ScSb2FeO6 (R3m)

ScSb2FeO6 was modelled from ScBi2FeO6 (R3; itself made from BiFeO3 by substitution) by replacing Bi by Sb.

Method
The geometry is from PBEsol (VASP, 520 eV cutoff) under symmetry constraints. Single-point runs followed with r2SCAN (VASP). Values from the machine-learned potential MACE-MPA-0 follow a separate relaxation.

Computing times, on virtual CPUs of a shared server
Method | k-points | One run
PBEsol (VASP) | 7×7×7 | 4.8 min on 4 CPUs
r2SCAN (VASP) | 7×7×7 | 5.6 min on 8 CPUs
MACE-MPA-0 | n/a | under 1 s on 1 CPU
One run is the wall time to compute the 10-atom cell from scratch, at fixed geometry with those k-points, plus any analysis of its bands, orbitals and charges, which differs between methods.

The spins were started parallel, and another order may lie lower.

Properties
Method | Band gap (eV) | Formation energy (eV/atom) | Spin moment per atom (μB) | Volume per atom (Å³)
PBEsol | 0.81 | −1.841 | 0.50 | 13.78
MACE-MPA-0 | n/a | n/a | n/a | 14.72
r2SCAN | 1.83 | n/a | 0.50 | n/a

In PBEsol the valence edge is mainly O p and Fe d; the conduction edge is mainly Fe d. In Quantum ESPRESSO, PBEsol gives a band gap of 1.00 eV.

Stability
At 0 K, MACE-MPA-0 finds almost no stiffness against one strain.

Structure
The crystal is trigonal (R3m). Its primitive cell in JSON:
{"lattice_angstrom": [[0.0, 3.3024, -4.864], [2.86, -1.6512, -4.864], [-2.86, -1.6512, -4.864]], "species": ["O", "O", "O", "O", "O", "O", "Sc", "Fe", "Sb", "Sb"], "fractional": [[0.954, 0.954, 0.4205], [0.954, 0.4205, 0.954], [0.4205, 0.954, 0.954], [0.4622, 0.9181, 0.4622], [0.9181, 0.4622, 0.4622], [0.4622, 0.4622, 0.9181], [0.2209, 0.2209, 0.2209], [0.7224, 0.7224, 0.7224], [0.5219, 0.5219, 0.5219], [0.0176, 0.0176, 0.0176]]}